Crystal record: SnGeCSi2 (Cm)

This crystal was modelled from SnGe2Si2 (Cm; itself made from Si by substitution) by replacing 50% of the Ge by C in an ordered pattern.

The geometry is from r2SCAN (VASP, 520 eV cutoff) under symmetry constraints. Values from the machine-learned potential MACE-MPA-0 follow a separate relaxation.

Computing times, on virtual CPUs of a shared server
Method | k-points | One run
r2SCAN (VASP) | 8×6×8 | not given
r2SCAN (GPAW) | 8×6×8 | 10 min on 8 CPUs
MS2 (VASP) | 8×6×8 | not given
MACE-MPA-0 | n/a | under 1 s on 1 CPU
One run is the wall time to compute the 10-atom cell from scratch, at fixed geometry with those k-points, plus any analysis of its bands, orbitals and charges, which differs between methods.

The density of states is a broadened average over interpolated bands, and can be 20% or more from the value at the Fermi level itself. The formation energy's elemental references include diamond-cubic C.

The crystal is monoclinic (Cm). Its primitive cell in JSON:
{"lattice_angstrom": [[0.0, 3.4483, 0.0], [-1.4053, 0.0, 5.3415], [9.9413, -1.7242, 0.1273]], "species": ["Si", "Si", "Si", "Si", "C", "C", "Ge", "Ge", "Sn", "Sn"], "fractional": [[0.299, 0.5677, 0.598], [0.6939, 0.9624, 0.3877], [0.1938, 0.6851, 0.3877], [0.1138, 0.2939, 0.2275], [0.8844, 0.1408, 0.7689], [0.6206, 0.1259, 0.2412], [0.3879, 0.9458, 0.7757], [0.8018, 0.282, 0.6036], [0.5137, 0.8453, 0.0274], [0.9911, 0.4013, 0.9822]]}

At 0 K, MACE-MPA-0 finds no imaginary vibration in a supercell of 80 atoms. In r2SCAN it is unstable against its elements.

Formation energy (eV/atom): r2SCAN gives 0.395, MACE-MPA-0 gives 0.298
Volume per atom (Å³): r2SCAN gives 18.37, MACE-MPA-0 gives 18.43
Bulk modulus (GPa): MACE-MPA-0 gives 72
Density of states within 0.4 eV of E_F (states/eV per atom): r2SCAN gives 0.23

It has no band gap in r2SCAN.